Hexagonal Ti3IrRhIn3 from first principles

The starting structure is a calculated one from the Open Quantum Materials Database.

Method
We optimised the atoms and lattice with plane-wave r2SCAN, keeping the symmetry. For comparison we relaxed it with the hybrid HSE06, PBEsol and the machine-learned potential PET-MAD-S 1.6.

Computing times, on virtual CPUs of a shared Intel Xeon server
Method | k-points | One run
r2SCAN | 6×6×11 | 93 s on 1 CPU
PBEsol | 6×6×11 | 70 s on 1 CPU
r2SCAN+SOC | 6×6×11 | 2.6 min on 2 CPUs
HSE06 | 5×5×9 | 2.2 min on 4 CPUs
PET-MAD-S 1.6 | n/a | under 1 s on 1 CPU
PBEsol+DMFT (w2dynamics) | 14×6×6 | not given
One run is the wall time to compute the 8-atom cell from scratch, at fixed geometry with those k-points, plus any analysis of its bands, orbitals and charges, which differs between methods. DMFT's k-points and times are for primitive cells, which can have fewer atoms, and one run covers its bands and all the iterations of its loop.

HSE06 tends to make a metal's bands too wide and its moments too large, so a GGA is often nearer to measurement. The density of states is a broadened average over interpolated bands, and can be 20% or more from the value at the Fermi level itself. A review of the runs doubts the density of states, as the average over energy may be far from the value at the Fermi level itself, and can even change the other way.

Structure
The crystal is hexagonal, P-6 (No. 174), with a = 7.310 Å, c = 3.047 Å. Its sites are Ti 3j (0.3311, 0.2468, 0); Rh 1f (2/3, 1/3, 1/2); In 3k (0.0958, 0.4328, 1/2); Ir 1b (0, 0, 1/2).

Properties
Formation energy (eV/atom): r2SCAN gives −0.593, HSE06 gives −0.635, PBEsol gives −0.528, PET-MAD-S 1.6 gives −0.581
Volume per atom (Å³): r2SCAN gives 17.62, HSE06 gives 17.48, PBEsol gives 17.25, PET-MAD-S 1.6 gives 17.64
Bulk modulus (GPa): PBEsol gives 145, PET-MAD-S 1.6 gives 131
Density of states at E_F (states/eV per atom): r2SCAN gives 0.39, HSE06 gives 0.20, PBEsol gives 0.51
Shear modulus (GPa): PBEsol gives 71, PET-MAD-S 1.6 gives 60
Debye temperature from elasticity (K): PBEsol gives 352, PET-MAD-S 1.6 gives 327
Highest phonon at Γ (cm⁻¹): PBEsol gives 261, PET-MAD-S 1.6 gives 277

It has no band gap in r2SCAN, and the states at the Fermi level are mainly Ti d. It has none in HSE06 either. Dynamical mean-field theory (PBEsol+DMFT in w2dynamics; U = 4.5 eV and J = 0.67 eV on Rh d; U = 3.7 eV and J = 0.57 eV on Ti d) describes the paramagnet at 600 K. Such results depend on U and J. The paramagnet is a Fermi liquid. It has a mass enhancement of 1.2 and no large unscreened d moment.

Stability
At 0 K, r2SCAN finds no imaginary vibration in a supercell of 128 atoms.